W4TaMo3 (Pm)

This crystal was built from WMo (Ama2; itself made from W by substitution) by replacing 25% of the Mo by Ta in an ordered pattern.

Structure relaxed by r2SCAN in the program VASP. Relaxed separately: PBEsol (GPAW) and the machine-learned potential PET-OMat-S.

Computing times, on virtual CPUs of a shared server
Method | k-points | One run
r2SCAN (VASP) | 8×8×8 | not given
PBEsol (GPAW) | 8×8×8 | 5 min on 8 CPUs
PET-OMat-S | n/a | under 1 s on 1 CPU
One run is the wall time to compute the 8-atom cell from scratch, at fixed geometry with those k-points, plus any analysis of its bands, orbitals and charges, which differs between methods.

The density of states is a broadened average over interpolated bands, and can be 20% or more from the value at the Fermi level itself.

The crystal is monoclinic (Pm). Its primitive cell in extended XYZ format, in Å:
8
Lattice="0 -5.0798 0 -3.5987 0 3.5979 -3.5757 0 -3.5749" pbc="T T T"
Ta -4.473 -1.27 -2.675
Mo -0.904 -3.81 -0.883
Mo -1.819 -3.81 1.815
Mo -5.369 -1.27 1.795
W -6.268 -1.27 -0.875
W -3.581 -2.54 -0.002
W -3.581 0 -0.002
W -2.69 -3.81 -2.668

Property | Method and value
Formation energy (eV/atom) | r2SCAN gives 0.084, PBEsol gives 0.070, PET-OMat-S gives 0.100
Volume per atom (Å³) | r2SCAN gives 16.34, PBEsol gives 16.02, PET-OMat-S gives 16.52
Bulk modulus (GPa) | PET-OMat-S gives 258
Density of states within 0.4 eV of E_F (states/eV per atom) | r2SCAN gives 0.48, PBEsol gives 0.54

It has no band gap in r2SCAN, and the states at the Fermi level are mainly W d and Mo d.

At 0 K, PET-OMat-S finds no imaginary vibration in a supercell of 64 atoms. In r2SCAN it is unstable against its elements.